Relaxed structures: SrFBr

Films of SrFBr with (100) faces were cut to different thicknesses. Each has the bulk's composition, and bare surfaces. Indices refer to the conventional cell of the ordered crystal (P4/nmm). The in-plane lattice was held at the bulk's, and all atoms relaxed.

The (100) surface of SrFBr (P4/nmm), 4.2 Å film, relaxed in PBEsol (Quantum ESPRESSO):
6
Lattice="4.176 0 0 0 7.2936 0 0 0 15.0918" pbc="T T F"
Br 2.088 4.194 5.855
F 0 0.659 6.845
Sr 2.088 1.64 7.521
Sr 0 5.654 7.571
F 2.088 6.635 8.247
Br 0 3.1 9.236

The (100) surface of SrFBr (P4/nmm), 6.3 Å film, relaxed in PBEsol (Quantum ESPRESSO):
9
Lattice="4.176 0 0 0 7.2936 0 0 0 17.1836" pbc="T T F"
F 0 0.308 6.418
Br 2.088 4.57 6.439
Sr 2.088 1.349 6.656
Br 0 2.565 8.592
Sr 0 5.741 8.592
F 2.088 7.192 8.592
Sr 2.088 1.349 10.528
Br 2.088 4.57 10.744
F 0 0.308 10.766

The (100) surface of SrFBr (P4/nmm), 8.4 Å film, relaxed in PBEsol (Quantum ESPRESSO):
12
Lattice="4.176 0 0 0 7.2936 0 0 0 19.2754" pbc="T T F"
Br 2.088 4.649 6.359
F 0 0.46 6.493
Sr 2.088 1.587 6.812
Sr 0 5.989 8.337
F 2.088 0.013 8.588
Br 0 2.595 8.81
Br 2.088 4.699 10.465
F 0 7.28 10.687
Sr 2.088 1.304 10.938
Sr 0 5.706 12.463
F 2.088 6.834 12.782
Br 0 2.645 12.917

The (100) surface of SrFBr (P4/nmm), 10.5 Å film, relaxed in PBEsol (Quantum ESPRESSO):
15
Lattice="4.176 0 0 0 7.2936 0 0 0 21.3672" pbc="T T F"
Br 2.088 4.559 6.38
F 0 0.376 6.48
Sr 2.088 1.475 6.741
Sr 0 5.83 8.437
F 2.088 7.207 8.53
Br 0 2.574 8.763
Sr 2.088 1.137 10.684
Br 2.088 4.764 10.684
F 0 7.184 10.684
Br 0 2.574 12.604
F 2.088 7.207 12.837
Sr 0 5.83 12.93
Sr 2.088 1.475 14.626
F 0 0.376 14.887
Br 2.088 4.559 14.987
